Crystal record: MoCo2Ge (Fm-3m)

MoCo2Ge was derived from FeCo2Ge (Fm-3m) by replacing Fe by Mo.

How was it computed?
The geometry is from PBEsol (VASP, 500 eV cutoff) under symmetry constraints. Values from the machine-learned potential PET-OMat-S follow a separate relaxation.

Computing times, on virtual CPUs of a shared server
Method | k-points | One run
PBEsol (VASP) | 11×11×11 | 1.8 min on 1 CPU
r2SCAN (VASP) | 11×11×11 | 2.2 min on 2 CPUs
PET-OMat-S | n/a | under 1 s on 1 CPU
One run is the wall time to compute the 4-atom cell from scratch, at fixed geometry with those k-points, plus any analysis of its bands, orbitals and charges, which differs between methods.

A machine-learned potential finds that this structure, once disturbed, distorts and gains at least 123 meV per atom. The plasma energy is the unscreened one, from the bands' slopes on the Fermi surface, which was sampled on a fine grid of its own, and not on the k-mesh. It is not the plasmon's energy, which is shifted by transitions between bands. Among metals that have been measured, Drude fits to optical data mostly come within 10% of such values for simple and noble metals. They are up to about 40% lower for transition metals and their compounds, and lower still for strongly correlated ones. Bulk MoCo2Ge was computed with parallel spins. At its relaxed geometry under PBEsol, the lower of two antiparallel starts ends within 15 meV per magnetic atom, so the true order is left open.

Where are the atoms?
The crystal is cubic (Fm-3m). Its primitive cell in extended XYZ format, in Å:
4
Lattice="0 2.9063 2.9063 2.9063 0 2.9063 2.9063 2.9063 0" pbc="T T T"
Mo 0 0 0
Co 1.453 1.453 1.453
Co 4.36 4.36 4.36
Ge 2.906 2.906 2.906

What is known of its stability?
At 0 K, PBEsol finds it unstable, with imaginary vibration at the zone centre (down to 71i cm⁻¹). In PBEsol it is unstable against its elements.

What does the calculation predict?
Method | Formation energy (eV/atom) | Spin moment per atom (μB) | Volume per atom (Å³) | Drude plasma energy (mean over directions), in eV
PBEsol | 0.039 | 0.57 | 12.27 | 4.10
PET-OMat-S | 0.080 | n/a | 12.72 | n/a

It has no band gap in PBEsol, and the states at the Fermi level are mainly Co d and Mo d. r2SCAN in the program VASP disagrees on the spin moment per atom, giving 1.00 μB. PBE in the program GPAW disagrees on the spin moment per atom, giving 0.79 μB.